Relaxed structures: Ba4Sr3Ca2

Films of Ba4Sr3Ca2 were cut with (100) or (110) faces. Each has the bulk's composition, and bare surfaces. Indices refer to the conventional cell of the ordered crystal (C2/m). The in-plane lattice was held at the bulk's, and all atoms relaxed.

Ba4Sr3Ca2 (C2/m), relaxed in PBEsol:
{"group": "C2/m", "cell": {"a": 19.253, "b": 6.654, "c": 7.73, "beta": 111.02}, "sites": [["Ba", "4i", 0.1675, 0.5, 0.3402], ["Ba", "4i", 0.2202, 0, 0.1033], ["Ca", "4i", 0.1067, 0, 0.5538], ["Sr", "2a", 0, 0, 0], ["Sr", "4i", 0.0568, 0.5, 0.7734]]}

Ba4Sr3Ca2 (C2/m), relaxed in r2SCAN+SOC:
{"group": "C2/m", "cell": {"a": 19.826, "b": 6.868, "c": 7.964, "beta": 110.77}, "sites": [["Ba", "4i", 0.1667, 0.5, 0.3408], ["Ba", "4i", 0.2204, 0, 0.1054], ["Ca", "4i", 0.1056, 0, 0.5547], ["Sr", "2a", 0, 0, 0], ["Sr", "4i", 0.0562, 0.5, 0.7729]]}

The (100) surface of Ba4Sr3Ca2 (C2/m), 9.0 Å film, relaxed in r2SCAN:
9
Lattice="6.8693 0 0 0 7.9621 0 0 0 20.9161" pbc="T T F"
Ba 3.435 2.336 6.461
Ba 0 5.416 7.18
Ca 3.435 6.968 8.779
Sr 0 1.389 9.38
Sr 3.435 3.555 10.458
Sr 0 5.722 11.536
Ca 3.435 0.142 12.137
Ba 0 1.695 13.736
Ba 3.435 4.775 14.455

The (100) surface of Ba4Sr3Ca2 (C2/m), 9.0 Å film, relaxed in PBEsol:
9
Lattice="6.654 0 0 0 7.7301 0 0 0 20.9161" pbc="T T F"
Ba 3.327 2.321 6.548
Ba 0 5.198 7.284
Ca 3.327 6.767 8.792
Sr 0 1.332 9.399
Sr 3.327 3.452 10.458
Sr 0 5.572 11.517
Ca 3.327 0.136 12.124
Ba 0 1.705 13.632
Ba 3.327 4.583 14.369

The (100) surface of Ba4Sr3Ca2 (C2/m), 9.0 Å film, relaxed in r2SCAN+SOC:
9
Lattice="6.8682 0 0 0 7.9632 0 0 0 20.9161" pbc="T T F"
Ba 3.434 2.335 6.46
Ba 0 5.415 7.181
Ca 3.434 6.969 8.779
Sr 0 1.389 9.379
Sr 3.434 3.556 10.458
Sr 0 5.723 11.537
Ca 3.434 0.142 12.137
Ba 0 1.696 13.735
Ba 3.434 4.777 14.456

The (110) surface of Ba4Sr3Ca2 (C2/m), 12.5 Å film, relaxed in r2SCAN:
18
Lattice="7.9621 0.0172 0 -3.5339 9.877 0 0 0 24.7713" pbc="T T F"
Sr 2.633 0.604 6.545
Ba 3.071 8.359 6.979
Ba -0.702 6.228 7.609
Ca 3.618 4.168 8.657
Sr -0.177 2.302 9.184
Ca 4.287 0.44 10.059
Ba -2.848 8.359 10.604
Ba 1.498 6.464 11.251
Sr 5.799 4.527 12.057
Sr 2.179 2.641 12.714
Ba 6.48 0.704 13.521
Ba -0.67 8.669 14.167
Ca 3.69 6.728 14.712
Sr 0.192 4.849 15.587
Ca 4.36 3 16.114
Ba 0.718 0.923 17.163
Ba 1.373 8.686 17.792
Sr 5.345 6.564 18.226

The (110) surface of Ba4Sr3Ca2 (C2/m), 12.5 Å film, relaxed in PBEsol:
18
Lattice="7.7301 -0.0008 0 -3.4526 9.5821 0 0 0 24.7713" pbc="T T F"
Sr 2.565 0.591 6.66
Ba 2.98 8.085 7.147
Ba -0.702 6.044 7.722
Ca 3.49 4.072 8.749
Sr -0.154 2.233 9.271
Ca 4.166 0.421 10.115
Ba -2.757 8.113 10.657
Ba 1.43 6.28 11.286
Sr 5.62 4.379 12.061
Sr 2.109 2.552 12.711
Ba 6.299 0.651 13.485
Ba -0.696 8.401 14.114
Ca 3.564 6.51 14.657
Sr 0.153 4.698 15.5
Ca 4.239 2.859 16.022
Ba 0.702 0.887 17.049
Ba 1.297 8.428 17.624
Sr 5.164 6.34 18.111

The (110) surface of Ba4Sr3Ca2 (C2/m), 12.5 Å film, relaxed in r2SCAN+SOC:
18
Lattice="7.9632 0.0165 0 -3.5353 9.8773 0 0 0 24.7713" pbc="T T F"
Sr 2.633 0.603 6.547
Ba 3.07 8.359 6.98
Ba -0.703 6.227 7.609
Ca 3.617 4.168 8.658
Sr -0.178 2.302 9.185
Ca 4.289 0.439 10.06
Ba -2.849 8.36 10.604
Ba 1.498 6.464 11.251
Sr 5.799 4.526 12.057
Sr 2.179 2.641 12.714
Ba 6.48 0.703 13.521
Ba -0.672 8.668 14.167
Ca 3.689 6.728 14.711
Sr 0.192 4.849 15.587
Ca 4.361 3 16.114
Ba 0.718 0.923 17.163
Ba 1.373 8.686 17.791
Sr 5.345 6.564 18.224
